Relaxed structures: Ga5AlSb6

In Ga5AlSb6, a fraction x of the Sb atoms was replaced by As. Every composition used one cell of 12 atoms with 6 of these sites, and the atoms and the lattice relaxed.

Ga5AlSb4As2 (C2), relaxed in PBE (VASP):
{"group": "C2", "cell": {"a": 18.138, "b": 6.066, "c": 6.063, "beta": 90.02}, "sites": [["Al", "2a", 0, 0.9788, 0], ["As", "4c", 0.0798, 0.7501, 0.2499], ["Ga", "2b", 0, 0.517, 0.5], ["Ga", "4c", 0.1628, 0.9904, 0.4807], ["Ga", "4c", 0.1628, 0.5109, 0.0186], ["Sb", "4c", 0.0829, 0.2497, 0.7505], ["Sb", "4c", 0.2476, 0.7509, 0.7501]]}

Ga5AlSb2As4 (P1), relaxed in r2SCAN (VASP):
12
Lattice="2.9185 -8.7249 -0.0016 2.914 8.7234 0.0007 -0.0009 0.0008 5.8281" pbc="T T T"
Al 5.772 0.078 0.102
As 4.381 -1.436 1.455
As 1.456 1.492 1.459
Sb 4.375 4.314 1.454
Ga 2.964 0.058 2.81
Ga 2.8 5.813 2.915
Ga 2.967 -5.88 3.014
Sb 1.459 -1.406 4.374
As 4.368 1.411 4.368
As 1.458 4.342 4.372
Ga 2.864 2.843 5.729
Ga 3.039 -2.909 5.826

Ga5AlSb2As4 (P1), relaxed in PBE (VASP):
12
Lattice="2.9571 -8.8353 -0.0021 2.952 8.8336 0.001 -0.0011 0.001 5.9052" pbc="T T T"
Al 5.849 0.078 0.102
As 4.441 -1.452 1.471
As 1.473 1.507 1.476
Sb 4.433 4.37 1.473
Ga 3.001 0.056 2.85
Ga 2.841 5.889 2.953
Ga 3.004 -5.956 3.051
Sb 1.474 -1.421 4.436
As 4.427 1.427 4.429
As 1.477 4.398 4.428
Ga 2.903 2.879 5.807
Ga 3.076 -2.944 5.902

Ga5AlSbAs5 (P2), relaxed in PBE (VASP):
{"group": "P2", "cell": {"a": 5.828, "b": 5.826, "c": 9.199, "beta": 108.46}, "sites": [["Al", "1a", 0, 0.0049, 0], ["As", "1b", 0, 0.7501, 0.5], ["As", "2e", 0.1665, 0.2494, 0.8358], ["As", "2e", 0.3301, 0.7508, 0.16], ["Ga", "1c", 0.5, 0.4935, 0], ["Ga", "2e", 0.154, 0.5114, 0.3256], ["Ga", "2e", 0.3277, 0.9893, 0.6744], ["Sb", "1d", 0.5, 0.2499, 0.5]]}
